Relaxed structures: MgHgSe2

In MgHgSe2, every Se atom was replaced by S or Te. Each began in the structure of MgHgSe2, and the atoms and the lattice relaxed within its symmetry.

MgHgSe2 (Pmn21), relaxed in LDA (our DFT code):
{"group": "Pmn2_1", "cell": {"a": 3.891, "b": 8.002, "c": 6.262}, "sites": [["Hg", "2a", 0, 0.8746, 0.4144], ["Mg", "2a", 0, 0.6132, 0.9977], ["Se", "2a", 0, 0.1572, 0.5973], ["Se", "2a", 0, 0.5877, 0.5929]]}

MgHgSe2 (Pmn21), relaxed in TPSS (VASP):
{"group": "Pmn2_1", "cell": {"a": 3.991, "b": 8.216, "c": 6.413}, "sites": [["Hg", "2a", 0, 0.8765, 0.4314], ["Mg", "2a", 0, 0.6148, 0.9905], ["Se", "2a", 0, 0.1634, 0.5934], ["Se", "2a", 0, 0.5847, 0.587]]}

MgHgSe2 (Pmn21), relaxed in r2SCAN-L (VASP):
{"group": "Pmn2_1", "cell": {"a": 3.942, "b": 8.191, "c": 6.412}, "sites": [["Hg", "2a", 0, 0.8773, 0.4385], ["Mg", "2a", 0, 0.6148, 0.9862], ["Se", "2a", 0, 0.1673, 0.5903], ["Se", "2a", 0, 0.5837, 0.5874]]}

MgHgSe2 (Pmn21), relaxed in HISS (our DFT code):
{"group": "Pmn2_1", "cell": {"a": 3.934, "b": 8.091, "c": 6.387}, "sites": [["Hg", "2a", 0, 0.8761, 0.4272], ["Mg", "2a", 0, 0.6137, 0.9888], ["Se", "2a", 0, 0.1586, 0.5984], ["Se", "2a", 0, 0.5875, 0.588]]}

MgHgSe2 (Pmn21), relaxed in AM05 (SIESTA):
{"group": "Pmn2_1", "cell": {"a": 3.981, "b": 8.187, "c": 6.434}, "sites": [["Hg", "2a", 0, 0.8755, 0.4044], ["Mg", "2a", 0, 0.606, 0.0015], ["Se", "2a", 0, 0.1564, 0.5988], ["Se", "2a", 0, 0.5918, 0.5975]]}

MgHgS2 (Pmn21), relaxed in HSE06 (our DFT code):
{"group": "Pmn2_1", "cell": {"a": 3.81, "b": 7.795, "c": 6.089}, "sites": [["Hg", "2a", 0, 0.8781, 0.4743], ["Mg", "2a", 0, 0.6191, 0.9769], ["S", "2a", 0, 0.1706, 0.5784], ["S", "2a", 0, 0.5828, 0.5728]]}

MgHgS2 (Pmn21), relaxed in PBEsol (VASP):
{"group": "Pmn2_1", "cell": {"a": 3.758, "b": 7.779, "c": 5.996}, "sites": [["Hg", "2a", 0, 0.877, 0.4426], ["Mg", "2a", 0, 0.6164, 0.9878], ["S", "2a", 0, 0.1643, 0.5916], ["S", "2a", 0, 0.5841, 0.5803]]}

MgHgS2 (Pmn21), relaxed in r2SCAN (our DFT code):
{"group": "Pmn2_1", "cell": {"a": 3.812, "b": 7.819, "c": 6.058}, "sites": [["Hg", "2a", 0, 0.8802, 0.4816], ["Mg", "2a", 0, 0.6186, 0.9762], ["S", "2a", 0, 0.1733, 0.5752], ["S", "2a", 0, 0.5838, 0.5693]]}

MgHgS2 (Pmn21), relaxed in LDA (our DFT code):
{"group": "Pmn2_1", "cell": {"a": 3.708, "b": 7.708, "c": 5.916}, "sites": [["Hg", "2a", 0, 0.8764, 0.4385], ["Mg", "2a", 0, 0.6166, 0.9897], ["S", "2a", 0, 0.1626, 0.5929], ["S", "2a", 0, 0.5845, 0.5812]]}

MgHgS2 (Pmn21), relaxed in TPSS (VASP):
{"group": "Pmn2_1", "cell": {"a": 3.827, "b": 7.884, "c": 6.037}, "sites": [["Hg", "2a", 0, 0.8796, 0.4672], ["Mg", "2a", 0, 0.6173, 0.9821], ["S", "2a", 0, 0.1722, 0.5808], ["S", "2a", 0, 0.583, 0.5723]]}

MgHgS2 (Pmn21), relaxed in r2SCAN-L (VASP):
{"group": "Pmn2_1", "cell": {"a": 3.778, "b": 7.843, "c": 6.058}, "sites": [["Hg", "2a", 0, 0.8788, 0.472], ["Mg", "2a", 0, 0.6181, 0.9791], ["S", "2a", 0, 0.1739, 0.5758], ["S", "2a", 0, 0.5815, 0.5754]]}

MgHgS2 (Pmn21), relaxed in HISS (our DFT code):
{"group": "Pmn2_1", "cell": {"a": 3.804, "b": 7.763, "c": 6.067}, "sites": [["Hg", "2a", 0, 0.8788, 0.4815], ["Mg", "2a", 0, 0.619, 0.9758], ["S", "2a", 0, 0.1716, 0.5746], ["S", "2a", 0, 0.5835, 0.5704]]}

MgHgTe2 (Pmn21), relaxed in HSE06 (our DFT code):
{"group": "Pmn2_1", "cell": {"a": 4.277, "b": 8.689, "c": 6.867}, "sites": [["Hg", "2a", 0, 0.8749, 0.4045], ["Mg", "2a", 0, 0.6107, 0.0011], ["Te", "2a", 0, 0.1516, 0.6012], ["Te", "2a", 0, 0.5929, 0.5955]]}

MgHgTe2 (Pmn21), relaxed in PBEsol (VASP):
{"group": "Pmn2_1", "cell": {"a": 4.277, "b": 8.642, "c": 6.745}, "sites": [["Hg", "2a", 0, 0.8728, 0.395], ["Mg", "2a", 0, 0.6111, 0.0116], ["Te", "2a", 0, 0.1505, 0.5969], ["Te", "2a", 0, 0.5935, 0.5988]]}

MgHgTe2 (Pmn21), relaxed in r2SCAN (our DFT code):
{"group": "Pmn2_1", "cell": {"a": 4.277, "b": 8.711, "c": 6.883}, "sites": [["Hg", "2a", 0, 0.8758, 0.4074], ["Mg", "2a", 0, 0.6119, 0.9996], ["Te", "2a", 0, 0.1532, 0.6005], ["Te", "2a", 0, 0.5927, 0.5948]]}

MgHgTe2 (Pmn21), relaxed in LDA (our DFT code):
{"group": "Pmn2_1", "cell": {"a": 4.231, "b": 8.541, "c": 6.65}, "sites": [["Hg", "2a", 0, 0.8715, 0.3909], ["Mg", "2a", 0, 0.6109, 0.0152], ["Te", "2a", 0, 0.149, 0.5952], ["Te", "2a", 0, 0.5944, 0.6011]]}

MgHgTe2 (Pmn21), relaxed in TPSS (VASP):
{"group": "Pmn2_1", "cell": {"a": 4.323, "b": 8.774, "c": 6.872}, "sites": [["Hg", "2a", 0, 0.8742, 0.4074], ["Mg", "2a", 0, 0.6132, 0.0033], ["Te", "2a", 0, 0.1542, 0.5972], ["Te", "2a", 0, 0.5904, 0.5944]]}

MgHgTe2 (Pmn21), relaxed in r2SCAN-L (VASP):
{"group": "Pmn2_1", "cell": {"a": 4.265, "b": 8.752, "c": 6.907}, "sites": [["Hg", "2a", 0, 0.8749, 0.4171], ["Mg", "2a", 0, 0.615, 0.9949], ["Te", "2a", 0, 0.1581, 0.5963], ["Te", "2a", 0, 0.5879, 0.5939]]}

MgHgTe2 (Pmn21), relaxed in HISS (our DFT code):
{"group": "Pmn2_1", "cell": {"a": 4.263, "b": 8.649, "c": 6.854}, "sites": [["Hg", "2a", 0, 0.875, 0.4049], ["Mg", "2a", 0, 0.6109, 0.9997], ["Te", "2a", 0, 0.15, 0.6032], ["Te", "2a", 0, 0.5934, 0.5946]]}

MgHgTe2 (Pmn21), relaxed in AM05 (SIESTA):
{"group": "Pmn2_1", "cell": {"a": 4.316, "b": 8.753, "c": 6.822}, "sites": [["Hg", "2a", 0, 0.8728, 0.3878], ["Mg", "2a", 0, 0.6051, 0.0158], ["Te", "2a", 0, 0.1496, 0.5965], ["Te", "2a", 0, 0.5974, 0.6022]]}

MgHgS2 (Pmn21), held on the lattice of MgHgSe2, relaxed in HSE06 (our DFT code):
{"group": "Pmn2_1", "cell": {"a": 3.95, "b": 8.126, "c": 6.412}, "sites": [["Hg", "2a", 0, 0.881, 0.5184], ["Mg", "2a", 0, 0.6198, 0.967], ["S", "2a", 0, 0.1736, 0.542], ["S", "2a", 0, 0.5881, 0.5749]]}

MgHgS2 (Pmn21), held on the lattice of MgHgSe2, relaxed in PBEsol (VASP):
{"group": "Pmn2_1", "cell": {"a": 3.942, "b": 8.094, "c": 6.343}, "sites": [["Hg", "2a", 0, 0.8792, 0.4933], ["Mg", "2a", 0, 0.6215, 0.9693], ["S", "2a", 0, 0.1708, 0.5679], ["S", "2a", 0, 0.5853, 0.5717]]}

MgHgS2 (Pmn21), held on the lattice of MgHgSe2, relaxed in r2SCAN (our DFT code):
{"group": "Pmn2_1", "cell": {"a": 3.955, "b": 8.163, "c": 6.375}, "sites": [["Hg", "2a", 0, 0.8816, 0.5144], ["Mg", "2a", 0, 0.6198, 0.968], ["S", "2a", 0, 0.1736, 0.5473], ["S", "2a", 0, 0.5885, 0.5727]]}

MgHgS2 (Pmn21), held on the lattice of MgHgSe2, relaxed in LDA (our DFT code):
{"group": "Pmn2_1", "cell": {"a": 3.891, "b": 8.002, "c": 6.264}, "sites": [["Hg", "2a", 0, 0.8772, 0.4758], ["Mg", "2a", 0, 0.6209, 0.9726], ["S", "2a", 0, 0.1658, 0.5811], ["S", "2a", 0, 0.5842, 0.5728]]}

MgHgS2 (Pmn21), held on the lattice of MgHgSe2, relaxed in TPSS (VASP):
{"group": "Pmn2_1", "cell": {"a": 3.989, "b": 8.218, "c": 6.415}, "sites": [["Hg", "2a", 0, 0.8811, 0.5108], ["Mg", "2a", 0, 0.6195, 0.9686], ["S", "2a", 0, 0.1752, 0.5491], ["S", "2a", 0, 0.586, 0.5738]]}

MgHgS2 (Pmn21), held on the lattice of MgHgSe2, relaxed in r2SCAN-L (VASP):
{"group": "Pmn2_1", "cell": {"a": 3.942, "b": 8.19, "c": 6.415}, "sites": [["Hg", "2a", 0, 0.8814, 0.5122], ["Mg", "2a", 0, 0.6187, 0.966], ["S", "2a", 0, 0.1768, 0.5479], ["S", "2a", 0, 0.5853, 0.5763]]}

MgHgS2 (Pmn21), held on the lattice of MgHgSe2, relaxed in HISS (our DFT code):
{"group": "Pmn2_1", "cell": {"a": 3.933, "b": 8.091, "c": 6.387}, "sites": [["Hg", "2a", 0, 0.8814, 0.518], ["Mg", "2a", 0, 0.6189, 0.9676], ["S", "2a", 0, 0.1732, 0.5429], ["S", "2a", 0, 0.5893, 0.5737]]}
